Computed properties of Na3AgF4 (Pm-3m)

This crystal was modelled from AgF (Fm-3m) by replacing 75% of the Ag by Na in an ordered pattern.

How was it computed?
The geometry is from PBEsol (Quantum ESPRESSO, 50 Ry cutoff) under symmetry constraints. Values from the machine-learned potential PET-MAD-S 1.6 follow a separate relaxation.

Computing times, on virtual CPUs of a shared server
Method | k-points | One run
PBEsol (Quantum ESPRESSO) | 8×8×8 | 93 s on 2 CPUs
PET-MAD-S 1.6 | n/a | 1 s on 1 CPU
One run is the wall time to compute the 8-atom cell from scratch, at fixed geometry with those k-points, plus any analysis of its bands, orbitals and charges, which differs between methods.

What does the calculation predict?
Property | PBEsol | PET-MAD-S 1.6
Band gap (eV) | 1.07 | n/a
Formation energy (eV/atom) | −2.219 | −2.484
Volume per atom (Å³) | 13.41 | 13.28
Bulk modulus (GPa) | n/a | 55
Harmonic-mean electron mass (m_e) | 0.491 | n/a

In PBEsol the gap is indirect; the valence edge is mainly Ag d and F p; the conduction edge is mainly Na s and Ag s.

What is known of its stability?
At 0 K, PET-MAD-S 1.6 finds no imaginary vibration in a supercell of 64 atoms. Its PBEsol energy of mixing from AgF and NaF in the Fm-3m structure is +16 meV/atom.

Where are the atoms?
The crystal is cubic (Pm-3m). Its primitive cell in extended XYZ format, in Å:
8
Lattice="-4.7521 0 0 0 0 4.7521 0 4.7521 0" pbc="T T T"
F -2.376 2.376 2.376
F -2.376 0 0
F 0 0 2.376
F 0 2.376 0
Na 0 0 0
Na 0 2.376 2.376
Na -2.376 0 2.376
Ag -2.376 2.376 0

Na has 6 F at 2.38 Å; Ag has 6 F at 2.38 Å.